Pb3ZrTi2O9 (P-3m1)

The starting structure is that of PbTiO3 (Pm-3m), with 1/3 of the Ti replaced by Zr in one ordered arrangement.

We optimised the atoms and lattice with plane-wave PBE in VASP, keeping the symmetry. We then ran the hybrid PBE0 (our DFT code) on the result. For comparison we relaxed it with the machine-learned potential MACE-MPA-0 and r2SCAN+rVV10 (our DFT code).

Computing times, on virtual CPUs of a shared Intel Xeon (Granite Rapids) server
Method | k-points | One run
PBE (VASP) | 5×5×4 | not given
r2SCAN+rVV10 (our DFT code) | 5×5×4 | 74 s on 4 CPUs
PBE0 (our DFT code) | 3×3×2 | 90 s on 4 CPUs
MACE-MPA-0 | n/a | under 1 s on 1 CPU
One run is the wall time to compute the 15-atom cell from scratch, at fixed geometry with those k-points, plus any analysis of its bands, orbitals and charges, which differs between methods.

A machine-learned potential finds that this structure, once disturbed, distorts and gains at least 26 meV per atom. The PBE0 k-mesh misses a band edge, which was reached by a step of 0.33 eV along the PBE bands. Spin-orbit coupling is left out of the properties listed below, though the crystal holds Pb.

The crystal is trigonal, P-3m1 (No. 164), with a = 5.711 Å, c = 7.093 Å. Its sites are O 6i (0.1695, 0.3390, 0.322), 3e (0, 1/2, 0); Ti 2d (1/3, 2/3, 0.179); Zr 1b (0, 0, 1/2); Pb 2d (2/3, 1/3, 0.281), 1a (0, 0, 0). Zr has 6 O at 2.10 Å; Ti has 6 O at 1.91 to 2.08 Å.

Property | PBE | PBE0 | MACE-MPA-0 | r2SCAN+rVV10
Band gap (eV) | 2.13 | 4.07 | n/a | 2.44
Formation energy (eV/atom) | −2.360 | n/a | −2.476 | −2.644
Volume per atom (Å³) | 13.36 | n/a | 13.49 | 12.88
Bulk modulus (GPa) | n/a | n/a | 123 | n/a
Harmonic-mean electron mass (m_e) | 0.690 | n/a | n/a | 0.692
Harmonic-mean hole mass (m_e) | 0.52 | n/a | n/a | 0.50

In PBE the gap is indirect; the valence edge is mainly O p and Pb s; the conduction edge is mainly Ti d.

At 0 K, PBE in our DFT code finds it unstable, with imaginary vibration at the zone centre (down to 130i cm⁻¹).